Relaxed structures: MgO

The crystal structure of MgO was changed from rocksalt to Pm-3n, P63/mmc, wurtzite or zinc blende. The composition was held, and the atoms and the lattice relaxed within each structure's symmetry.

MgO (Pm-3n), relaxed in PBEsol (VASP):
{"group": "Pm-3n", "cell": {"a": 5.587}, "sites": [["Mg", "6c", 0, 0.5, 0.25], ["O", "6d", 0, 0.25, 0.5]]}

MgO (P63/mmc), relaxed in PBEsol (VASP):
{"group": "P6_3/mmc", "cell": {"a": 3.491, "c": 4.189}, "sites": [["Mg", "2c", "1/3", "2/3", 0.25], ["O", "2d", "1/3", "2/3", 0.75]]}
